BaSrTe4O12 (Amm2)

This crystal was derived from BaTe2O6 (Cmcm) by replacing 50% of the Ba by Sr in an ordered pattern.

How was it computed?
Our DFT code relaxed the cell in r2SCAN, with our DFT code's soft PAW datasets, plane waves to 500 eV, Gaussian smearing of 0.02 eV. That geometry also served for the hybrid HSE06 (VASP). A copy was also relaxed with PBEsol (our DFT code).

Computing times, on virtual CPUs of a shared Intel Xeon (Granite Rapids) server
Method | k-points | One run
r2SCAN (our DFT code) | 4×4×3 | 2 min on 1 CPU
PBEsol (our DFT code) | 4×4×3 | 47 s on 1 CPU
HSE06 (VASP) | 2×2×2 | not given
One run is the wall time to compute the 18-atom cell from scratch, at fixed geometry with those k-points, plus any analysis of its bands, orbitals and charges, which differs between methods.

A machine-learned potential finds that this structure, once disturbed, distorts and gains at least 10 meV per atom. Spin-orbit coupling is left out of the properties listed below, though the crystal holds Te.

Where are the atoms?
data_BaSrTe4O12
_symmetry_space_group_name_H-M 'Amm2'
_symmetry_Int_Tables_number 38
_cell_length_a 7.355
_cell_length_b 5.577
_cell_length_c 12.648
_cell_angle_alpha 90
_cell_angle_beta 90
_cell_angle_gamma 90
loop_
_atom_site_label
_atom_site_fract_x
_atom_site_fract_y
_atom_site_fract_z
O1 0.2077 0.2613 0.3936
O2 0.2967 0.2339 0.1085
O3 0.5 0 0.9532
O4 0 0 0.0463
O5 0.5 0 0.7315
O6 0 0 0.2697
Te1 0.251 0 0.9999
Te2 0 0 0.4138
Te3 0.5 0 0.5869
Sr1 0.5 0 0.2712
Ba1 0 0 0.7193

What does the calculation predict?
Band gap (eV): r2SCAN gives 2.54, HSE06 gives 3.23, PBEsol gives 1.93
Formation energy (eV/atom): r2SCAN gives −1.648, PBEsol gives −1.574
Volume per atom (Å³): r2SCAN gives 14.41, PBEsol gives 14.38
Harmonic-mean electron mass (m_e): r2SCAN gives 1.135, PBEsol gives 1.104

In r2SCAN the gap is indirect; the valence edge is mainly O p; the conduction edge is mainly O p and Te s. r2SCAN+D4 in our DFT code has no result, as its dispersion term jumps near this geometry.

What is known of its stability?
At 0 K, r2SCAN finds it unstable, with imaginary vibration at the zone centre (down to 34i cm⁻¹).